Relaxed structures: Pd5Au2Cu

The amount of Pt in Pd5Au2Cu was varied, by putting it in place of one Au atom in cells of 32 and 16 atoms. In each cell the atoms and the lattice relaxed.

Pd5Au2Cu (I4/mmm), relaxed in r2SCAN+SOC:
{"group": "I4/mmm", "cell": {"a": 5.506, "c": 7.991}, "sites": [["Au", "4c", 0, 0.5, 0], ["Cu", "2b", 0, 0, 0.5], ["Pd", "2a", 0, 0, 0], ["Pd", "8f", 0.25, 0.25, 0.25]]}

Pt substituting for Au in Pd5Au2Cu (I4/mmm), 12.5% Pt, relaxed in r2SCAN:
{"group": "Fmmm", "cell": {"a": 11.021, "b": 11.03, "c": 15.917}, "sites": [["Au", "4a", 0, 0, 0], ["Au", "8e", 0.25, 0.25, 0], ["Au", "8f", 0.25, 0.25, 0.25], ["Au", "8i", 0, 0, 0.25], ["Cu", "8d", 0.25, 0, 0.25], ["Cu", "8h", 0, 0.2475, 0.5], ["Pd", "8c", 0, 0.25, 0.25], ["Pd", "8g", 0.2474, 0, 0.5], ["Pd", "32p", 0.1242, 0.1245, 0.376], ["Pd", "32p", 0.1251, 0.1248, 0.1249], ["Pt", "4b", 0, 0, 0.5]]}

Pt substituting for Au in Pd5Au2Cu (I4/mmm), 12.5% Pt, relaxed in PBEsol:
{"group": "Fmmm", "cell": {"a": 10.933, "b": 10.942, "c": 15.769}, "sites": [["Au", "4a", 0, 0, 0], ["Au", "8e", 0.25, 0.25, 0], ["Au", "8f", 0.25, 0.25, 0.25], ["Au", "8i", 0, 0, 0.2501], ["Cu", "8d", 0.25, 0, 0.25], ["Cu", "8h", 0, 0.2482, 0.5], ["Pd", "8c", 0, 0.25, 0.25], ["Pd", "8g", 0.2478, 0, 0.5], ["Pd", "32p", 0.1242, 0.1246, 0.376], ["Pd", "32p", 0.125, 0.1249, 0.125], ["Pt", "4b", 0, 0, 0.5]]}

Pt substituting for Au in Pd5Au2Cu (I4/mmm), 12.5% Pt, relaxed in r2SCAN+SOC:
{"group": "Fmmm", "cell": {"a": 11.024, "b": 11.031, "c": 15.862}, "sites": [["Au", "4a", 0, 0, 0], ["Au", "8e", 0.25, 0.25, 0], ["Au", "8f", 0.25, 0.25, 0.25], ["Au", "8i", 0, 0, 0.2504], ["Cu", "8d", 0.25, 0, 0.25], ["Cu", "8h", 0, 0.2482, 0.5], ["Pd", "8c", 0, 0.25, 0.25], ["Pd", "8g", 0.2479, 0, 0.5], ["Pd", "32p", 0.1243, 0.1247, 0.3762], ["Pd", "32p", 0.125, 0.1248, 0.125], ["Pt", "4b", 0, 0, 0.5]]}

Pt substituting for Au in Pd5Au2Cu (I4/mmm), 25% Pt, relaxed in r2SCAN:
16
Lattice="-5.5003 0 0 0 -5.5093 0 0 0 7.936" pbc="T T T"
Cu -2.75 -2.755 0
Pt 0 -2.755 0
Au -2.75 0 0
Pd 0 0 0
Pd -4.132 -4.123 1.964
Pd -1.369 -4.123 1.964
Pd -4.132 -1.386 1.964
Pd -1.369 -1.386 1.964
Pd -2.75 -2.755 3.968
Au 0 -2.755 3.968
Au -2.75 0 3.968
Cu 0 0 3.968
Pd -4.132 -4.123 5.972
Pd -1.369 -4.123 5.972
Pd -4.132 -1.386 5.972
Pd -1.369 -1.386 5.972

Pt substituting for Au in Pd5Au2Cu (I4/mmm), 25% Pt, relaxed in PBEsol:
16
Lattice="-5.4604 0 0 0 -5.4654 0 0 0 7.8621" pbc="T T T"
Cu -2.73 -2.733 0
Pt 0 -2.733 0
Au -2.73 0 0
Pd 0 0 0
Pd -4.101 -4.091 1.948
Pd -1.359 -4.091 1.948
Pd -4.101 -1.375 1.948
Pd -1.359 -1.375 1.948
Pd -2.73 -2.733 3.931
Au 0 -2.733 3.931
Au -2.73 0 3.931
Cu 0 0 3.931
Pd -4.101 -4.091 5.915
Pd -1.359 -4.091 5.915
Pd -4.101 -1.375 5.915
Pd -1.359 -1.375 5.915

Pt substituting for Au in Pd5Au2Cu (I4/mmm), 25% Pt, relaxed in r2SCAN+SOC:
16
Lattice="-5.5032 0 0 0 -5.504 0 0 0 7.9185" pbc="T T T"
Cu -2.752 -2.752 0
Pt 0 -2.752 0
Au -2.752 0 0
Pd 0 0 0
Pd -4.133 -4.119 1.961
Pd -1.37 -4.119 1.961
Pd -4.133 -1.385 1.961
Pd -1.37 -1.385 1.961
Pd -2.752 -2.752 3.959
Au 0 -2.752 3.959
Au -2.752 0 3.959
Cu 0 0 3.959
Pd -4.133 -4.119 5.958
Pd -1.37 -4.119 5.958
Pd -4.133 -1.385 5.958
Pd -1.37 -1.385 5.958
